Crystal record: Th2NSbO (P3m1)

This crystal was derived from Th2NAsO (P3m1) by replacing As by Sb.

How was it computed?
Our DFT code relaxed the cell in r2SCAN, with our DFT code's soft PAW datasets, plane waves to 500 eV, Gaussian smearing of 0.1 eV. That geometry also served for the hybrid HSE06 (our DFT code). A copy was also relaxed with PBEsol (our DFT code) and the machine-learned potential SevenNet-0.

Computing times, on virtual CPUs of a shared AMD EPYC server
Method | k-points | One run
r2SCAN (our DFT code) | 10×10×5 | 52 s on 1 CPU
r2SCAN (VASP) | 10×10×5 | not given
PBEsol (our DFT code) | 10×10×5 | 31 s on 1 CPU
LAK (VASP) | 10×10×5 | not given
TASK (VASP) | 10×10×5 | not given
HISS (our DFT code) | 6×6×3 | 79 s on 1 CPU
HSE06 (our DFT code) | 10×10×5 | 1.8 min on 6 CPUs
SevenNet-0 | n/a | under 1 s on 1 CPU
One run is the wall time to compute the 5-atom cell from scratch, at fixed geometry with those k-points, plus any analysis of its bands, orbitals and charges, which differs between methods.

Spin-orbit coupling is left out of the properties listed below, though the crystal holds Sb and Th. The density of states is a broadened average over interpolated bands, and can be 20% or more from the value at the Fermi level itself.

Where are the atoms?
The crystal is trigonal (P3m1). Its primitive cell in POSCAR format:
Th2NSbO
1.0
-2.0566 3.5622 0
-2.0566 -3.5622 0
0 0 7.3851
N O Sb Th
1 1 1 2
Direct
0.3333 0.6667 0.1073
0 0 0.3381
0.6667 0.3333 0.7126
0 0 0.0137
0.3333 0.6667 0.4203

What is known of its stability?
At 0 K, PBEsol finds no imaginary vibration at the zone centre.

What does the calculation predict?
Property | Method and value
Band gap (eV) | r2SCAN gives 0.07, HSE06 gives 0.24, PBEsol gives 0.00
Formation energy (eV/atom) | r2SCAN gives −2.329, PBEsol gives −2.125, SevenNet-0 gives −2.172
Volume per atom (Å³) | r2SCAN gives 21.64, PBEsol gives 20.96, SevenNet-0 gives 21.99
Bulk modulus (GPa) | PBEsol gives 123, SevenNet-0 gives 106
Density of states at E_F (states/eV per atom) | PBEsol gives 0.14
Shear modulus (GPa) | PBEsol gives 61, SevenNet-0 gives 38
Debye temperature from elasticity (K) | PBEsol gives 301, SevenNet-0 gives 242
Highest phonon at Γ (cm⁻¹) | PBEsol gives 479, SevenNet-0 gives 445

TASK in the program VASP disagrees on the band gap, giving 0.52 eV.

What has been measured?
A sample of this composition has been made, with a cell that fits I4/mmm (quoted by Peterson et al., 1973).